Relaxed structures: KCu2BiCl6

One point defect at a time was put into KCu2BiCl6: Cl vacancy; Cu vacancy; Ar interstitial. The perfect cell has 30 atoms. Its lattice was held, and the atoms relaxed.

KCu2BiCl6 (P-1), relaxed in r2SCAN:
{"group": "P-1", "cell": {"a": 6.907, "b": 6.907, "c": 8.034, "alpha": 64.54, "beta": 64.54, "gamma": 60.0}, "sites": [["Bi", "1h", 0.5, 0.5, 0.5], ["Cl", "2i", 0.089, 0.7384, 0.7246], ["Cl", "2i", 0.2617, 0.5519, 0.2754], ["Cl", "2i", 0.4482, 0.0889, 0.7244], ["Cu", "2i", 0.2356, 0.2358, 0.2928], ["K", "1a", 0, 0, 0]]}

KCu2BiCl6 (started in P-1), relaxed in PBEsol (doubtful: it relaxed to a cell whose proportions differ from the given one's by over 8%):
{"group": "R-3", "cell": {"a": 6.8, "c": 21.436}, "sites": [["Bi", "3b", 0, 0, 0.5], ["Cl", "18f", 0.0048, 0.6531, 0.906], ["Cu", "6c", 0, 0, 0.2334], ["K", "3a", 0, 0, 0]]}

A neutral Cl vacancy in KCu2BiCl6 (P-1), 30-atom cell, spin-polarized, relaxed in r2SCAN:
29
Lattice="3.4533 1.9938 6.9741 -6.9067 -3.9876 6.9741 0 -11.9627 0" pbc="T T T"
Cl -0.39 -6.202 1.141
Cl -1.371 -2.128 1.962
Cl -1.342 -9.598 2.099
Cu -0.459 -4.165 2.06
Bi -3.535 -13.978 3.616
Bi 0.004 -7.767 3.552
Cl -1.552 -5.021 4.206
Cu -3.45 -6.099 4.496
Cu -0.078 -11.932 4.903
Cl 0.86 -9.914 4.961
Cl -2.257 -12.124 5.144
Cl 1.329 -1.684 5.125
Cl -2.451 -8.232 5.167
Cl 1.419 -6.42 5.505
Cl -5.432 -13.735 5.616
K 0.067 -3.955 6.839
K -4.144 -10.118 7.032
K 3.209 -9.911 7.002
Cl -1.338 -6.134 8.609
Cl -4.587 -3.925 8.841
Cl -1.249 -1.84 8.798
Cl -5 -7.656 8.933
Cu -3.418 -2.071 9.093
Cl -4.479 -12.073 9.403
Cu 0.228 -6.49 10.083
Bi -3.526 -5.947 10.317
Cl -2.332 -8.209 11.405
Cl -2.134 -3.986 11.854
Cu -3.351 -10.057 12.06

A neutral Cl vacancy in KCu2BiCl6 (P-1), 30-atom cell, spin-polarized, relaxed in PBEsol:
29
Lattice="3.4 1.963 7.1454 -6.8001 -3.926 7.1454 0 -11.7781 0" pbc="T T T"
Cl -0.418 -6.121 1.203
Cl -1.37 -2.134 1.994
Cl -1.32 -9.459 2.188
Cu -0.401 -4.125 2.185
Bi -0.014 -7.573 3.632
Bi -3.473 -2.044 3.686
Cl -1.526 -4.965 4.258
Cu -3.375 -6.124 4.566
Cu -0.087 -11.671 5.007
Cl 0.892 -9.718 5.044
Cl -2.227 -11.975 5.241
Cl 1.266 -1.638 5.219
Cl -2.407 -8.145 5.275
Cl 1.417 -6.245 5.567
Cl -5.371 -13.609 5.665
K 0.058 -3.87 7.02
K -4.137 -9.976 7.193
K 3.133 -9.773 7.2
Cl -1.296 -5.987 8.918
Cl -1.26 -1.829 9.041
Cl -4.563 -3.83 9.126
Cl -4.923 -7.583 9.222
Cu -3.413 -1.99 9.375
Cl -4.372 -11.797 9.67
Cu 0.29 -6.412 10.334
Bi -3.478 -5.831 10.609
Cl -2.263 -8.072 11.691
Cl -2.089 -3.892 12.09
Cu -3.249 -9.941 12.258

A neutral Cu vacancy in KCu2BiCl6 (P-1), 30-atom cell, spin-polarized, relaxed in r2SCAN:
29
Lattice="3.4533 1.9938 6.9741 -6.9067 -3.9876 6.9741 0 -11.9627 0" pbc="T T T"
Cl -1.362 -2.312 1.541
Cl -0.954 -6.008 1.728
Cu 0.052 -3.996 1.849
Cl -1.206 -10.035 2.341
Bi -0.037 -7.849 3.58
Cl 1.121 -1.679 4.553
Cl -2.498 -4.262 4.754
Cu 0.022 -11.719 4.965
Cu -3.665 -6.2 5.034
Cl 1.251 -5.951 5.102
Cl -2.049 -12.4 5.309
Cl 0.94 -9.757 5.334
Cl -2.25 -7.797 5.528
K -0.215 -3.631 6.887
K -3.521 -10.318 7.039
K -6.8 -15.818 7.087
Cl -4.034 -4.297 8.351
Cl -0.997 -9.919 8.92
Cl -4.65 -8.017 8.885
Cl -1.441 -1.642 8.925
Cl -0.863 -5.955 9.121
Cl -4.855 -12.186 9.174
Cu 0.009 -7.977 9.179
Bi -3.405 -5.93 10.218
Bi -0.017 -0.114 10.343
Cu -3.442 -9.937 11.896
Cl -2.4 -3.986 11.892
Cl -2.433 -7.956 12.004
Cl -2.101 -11.7 12.106

A neutral Cu vacancy in KCu2BiCl6 (P-1), 30-atom cell, spin-polarized, relaxed in PBEsol (doubtful: it relaxed to a cell whose proportions differ from the given one's by over 8%):
29
Lattice="3.4 1.963 7.1454 -6.8001 -3.926 7.1454 0 -11.7781 0" pbc="T T T"
Cl -1.285 -2.233 1.684
Cl -0.997 -5.888 1.849
Cu 0.059 -3.938 1.996
Cl -1.153 -9.982 2.507
Bi -0.034 -7.726 3.664
Cl 1.078 -1.625 4.622
Cl -2.466 -4.185 4.868
Cu -0.05 -11.508 4.995
Cu -3.608 -6.11 5.07
Cl 1.221 -5.856 5.209
Cl 0.972 -9.625 5.379
Cl -2.054 -12.24 5.453
Cl -2.216 -7.694 5.584
K -0.262 -3.584 7.065
K -3.466 -10.138 7.211
K -6.681 -15.567 7.257
Cl -3.954 -4.275 8.547
Cl -1.405 -1.62 9.131
Cl -0.99 -9.739 9.166
Cl -4.569 -7.962 9.21
Cl -4.768 -11.96 9.387
Cl -0.809 -5.847 9.411
Cu 0.046 -7.844 9.484
Bi -3.355 -5.842 10.481
Bi -0.021 -0.098 10.596
Cu -3.394 -9.766 12.136
Cl -2.365 -3.883 12.111
Cl -2.354 -7.832 12.246
Cl -2.121 -11.547 12.326

A neutral Ar interstitial in KCu2BiCl6 (P-1), 30-atom cell, relaxed in r2SCAN:
31
Lattice="3.4533 1.9938 6.9741 -6.9067 -3.9876 6.9741 0 -11.9627 0" pbc="T T T"
Cl -1.274 -2.185 1.664
Cl -1.517 -9.53 2.137
Cl -1.056 -5.643 2.715
Cu 0.109 -3.665 2.741
Bi -0.037 -7.92 3.729
Cl 0.857 -2.139 4.549
Cu -0.051 -0.119 4.768
Cl -2.284 -12.062 4.897
Cl 1.018 -10.166 4.999
Cu -3.381 -5.851 5.139
Cl 1.559 -6.116 5.229
Cl -2.185 -7.733 5.378
Cl -2.555 -3.803 5.392
K -3.476 -10.072 6.991
K 3.343 -9.695 7.031
K 0.224 -3.938 7.064
Cl -0.8 -10.126 8.588
Cl -1.36 -6.082 8.648
Cl -4.944 -12.18 8.76
Cl -1.307 -1.891 8.793
Cl -4.621 -7.833 8.889
Cl -4.436 -3.971 8.85
Cu -3.517 -13.86 8.953
Cu -0.269 -8.056 9.301
Bi -3.371 -5.916 10.315
Bi 0.047 -0.075 10.357
Cl -1.834 -8.146 11.302
Cu -3.227 -9.828 11.617
Cl -2.28 -11.887 11.734
Cl -2.156 -4.013 11.927
Ar -3.568 -6.84 13.678

A neutral Ar interstitial in KCu2BiCl6 (P-1), 30-atom cell, relaxed in PBEsol:
31
Lattice="3.4 1.963 7.1454 -6.8001 -3.926 7.1454 0 -11.7781 0" pbc="T T T"
Cl -1.219 -2.093 1.739
Cl -1.481 -9.406 2.24
Cl -1.048 -5.535 2.776
Cu 0.098 -3.587 2.791
Bi -0.005 -7.782 3.807
Cl 0.832 -2.149 4.635
Cu -0.042 -0.139 4.833
Cl -2.247 -11.859 4.984
Cl 1.02 -10.026 5.098
Cu -3.346 -5.783 5.211
Cl 1.548 -5.989 5.321
Cl -2.127 -7.603 5.481
Cl -2.538 -3.76 5.503
Ar 3.263 -2.782 6.882
K -3.381 -9.908 7.154
K 3.287 -9.518 7.176
K 0.145 -3.903 7.193
Cl -0.814 -9.96 8.887
Cl -1.34 -6.021 8.889
Cl -4.816 -11.951 9.025
Cl -4.416 -3.891 9.094
Cl -1.277 -1.895 9.051
Cu -3.463 -13.659 9.211
Cl -4.557 -7.784 9.168
Cu -0.261 -7.925 9.589
Bi -3.343 -5.836 10.567
Bi 0.067 -0.09 10.613
Cl -1.796 -7.981 11.602
Cu -3.148 -9.672 11.877
Cl -2.258 -11.717 11.97
Cl -2.141 -3.95 12.17
